Relaxed structures: ZrTi6PtSi8

Hydrostatic pressure was applied to ZrTi6PtSi8. The atoms and the lattice relaxed at each pressure.

ZrTi6PtSi8 (Pm), at 2.5 GPa, relaxed in r2SCAN (VASP):
{"group": "Pm", "cell": {"a": 5.0, "b": 3.673, "c": 12.983, "beta": 91.02}, "sites": [["Pt", "1a", 0.6137, 0, 0.1792], ["Si", "1a", 0.1392, 0, 0.2263], ["Si", "1a", 0.1517, 0, 0.7224], ["Si", "1a", 0.3553, 0, 0.4754], ["Si", "1a", 0.3638, 0, 0.98], ["Si", "1b", 0.6402, 0.5, 0.0373], ["Si", "1b", 0.6427, 0.5, 0.5189], ["Si", "1b", 0.8452, 0.5, 0.2705], ["Si", "1b", 0.8613, 0.5, 0.7624], ["Ti", "1a", 0.6309, 0, 0.6568], ["Ti", "1a", 0.8671, 0, 0.4103], ["Ti", "1b", 0.1305, 0.5, 0.5825], ["Ti", "1b", 0.1452, 0.5, 0.0934], ["Ti", "1b", 0.3535, 0.5, 0.338], ["Ti", "1b", 0.3812, 0.5, 0.8369], ["Zr", "1a", 0.8786, 0, 0.9095]]}

ZrTi6PtSi8 (Pm), at 2.5 GPa, relaxed in PBEsol (VASP):
{"group": "Pm", "cell": {"a": 4.985, "b": 3.669, "c": 12.806, "beta": 91.3}, "sites": [["Pt", "1a", 0.609, 0, 0.1777], ["Si", "1a", 0.1365, 0, 0.2264], ["Si", "1a", 0.1555, 0, 0.7228], ["Si", "1a", 0.3525, 0, 0.475], ["Si", "1a", 0.364, 0, 0.9806], ["Si", "1b", 0.644, 0.5, 0.5191], ["Si", "1b", 0.6447, 0.5, 0.0372], ["Si", "1b", 0.8421, 0.5, 0.2702], ["Si", "1b", 0.8616, 0.5, 0.7627], ["Ti", "1a", 0.6329, 0, 0.6571], ["Ti", "1a", 0.8637, 0, 0.4101], ["Ti", "1b", 0.1319, 0.5, 0.5825], ["Ti", "1b", 0.1479, 0.5, 0.0934], ["Ti", "1b", 0.3516, 0.5, 0.337], ["Ti", "1b", 0.383, 0.5, 0.8379], ["Zr", "1a", 0.8789, 0, 0.9103]]}

ZrTi6PtSi8 (Pm), at 5 GPa, relaxed in r2SCAN (VASP):
{"group": "Pm", "cell": {"a": 4.98, "b": 3.659, "c": 12.885, "beta": 91.09}, "sites": [["Pt", "1a", 0.6124, 0, 0.1781], ["Si", "1a", 0.1379, 0, 0.2264], ["Si", "1a", 0.1526, 0, 0.7225], ["Si", "1a", 0.3554, 0, 0.4754], ["Si", "1a", 0.3636, 0, 0.9805], ["Si", "1b", 0.6406, 0.5, 0.0369], ["Si", "1b", 0.6428, 0.5, 0.5191], ["Si", "1b", 0.8448, 0.5, 0.2705], ["Si", "1b", 0.862, 0.5, 0.7625], ["Ti", "1a", 0.6315, 0, 0.6571], ["Ti", "1a", 0.8668, 0, 0.4104], ["Ti", "1b", 0.131, 0.5, 0.5825], ["Ti", "1b", 0.1447, 0.5, 0.0933], ["Ti", "1b", 0.3534, 0.5, 0.3378], ["Ti", "1b", 0.3818, 0.5, 0.8373], ["Zr", "1a", 0.8786, 0, 0.9099]]}

ZrTi6PtSi8 (Pm), at 5 GPa, relaxed in PBEsol (VASP):
{"group": "Pm", "cell": {"a": 4.965, "b": 3.657, "c": 12.707, "beta": 91.31}, "sites": [["Pt", "1a", 0.6097, 0, 0.1765], ["Si", "1a", 0.1363, 0, 0.2266], ["Si", "1a", 0.1555, 0, 0.7228], ["Si", "1a", 0.3526, 0, 0.475], ["Si", "1a", 0.3636, 0, 0.9806], ["Si", "1b", 0.6438, 0.5, 0.5193], ["Si", "1b", 0.6446, 0.5, 0.0368], ["Si", "1b", 0.8425, 0.5, 0.2704], ["Si", "1b", 0.862, 0.5, 0.7629], ["Ti", "1a", 0.6328, 0, 0.6574], ["Ti", "1a", 0.8637, 0, 0.4104], ["Ti", "1b", 0.1319, 0.5, 0.5824], ["Ti", "1b", 0.1473, 0.5, 0.0933], ["Ti", "1b", 0.3521, 0.5, 0.3367], ["Ti", "1b", 0.383, 0.5, 0.8379], ["Zr", "1a", 0.8786, 0, 0.9109]]}

ZrTi6PtSi8 (Pm), at 7.5 GPa, relaxed in r2SCAN (VASP):
{"group": "Pm", "cell": {"a": 4.961, "b": 3.648, "c": 12.792, "beta": 91.15}, "sites": [["Pt", "1a", 0.6118, 0, 0.1772], ["Si", "1a", 0.137, 0, 0.2265], ["Si", "1a", 0.1531, 0, 0.7226], ["Si", "1a", 0.3554, 0, 0.4753], ["Si", "1a", 0.3637, 0, 0.9807], ["Si", "1b", 0.6411, 0.5, 0.0366], ["Si", "1b", 0.6427, 0.5, 0.5192], ["Si", "1b", 0.8446, 0.5, 0.2706], ["Si", "1b", 0.8626, 0.5, 0.7626], ["Ti", "1a", 0.6318, 0, 0.6573], ["Ti", "1a", 0.8664, 0, 0.4106], ["Ti", "1b", 0.1311, 0.5, 0.5824], ["Ti", "1b", 0.1445, 0.5, 0.0933], ["Ti", "1b", 0.3534, 0.5, 0.3374], ["Ti", "1b", 0.3822, 0.5, 0.8375], ["Zr", "1a", 0.8786, 0, 0.9103]]}

ZrTi6PtSi8 (Pm), at 7.5 GPa, relaxed in PBEsol (VASP):
{"group": "Pm", "cell": {"a": 4.946, "b": 3.645, "c": 12.622, "beta": 91.32}, "sites": [["Pt", "1a", 0.6098, 0, 0.1759], ["Si", "1a", 0.136, 0, 0.2267], ["Si", "1a", 0.1557, 0, 0.7229], ["Si", "1a", 0.3528, 0, 0.4749], ["Si", "1a", 0.3631, 0, 0.9806], ["Si", "1b", 0.6439, 0.5, 0.5194], ["Si", "1b", 0.6444, 0.5, 0.0364], ["Si", "1b", 0.8428, 0.5, 0.2707], ["Si", "1b", 0.8623, 0.5, 0.763], ["Ti", "1a", 0.633, 0, 0.6577], ["Ti", "1a", 0.8638, 0, 0.4106], ["Ti", "1b", 0.1321, 0.5, 0.5823], ["Ti", "1b", 0.1467, 0.5, 0.0932], ["Ti", "1b", 0.3524, 0.5, 0.3365], ["Ti", "1b", 0.383, 0.5, 0.838], ["Zr", "1a", 0.8781, 0, 0.9113]]}
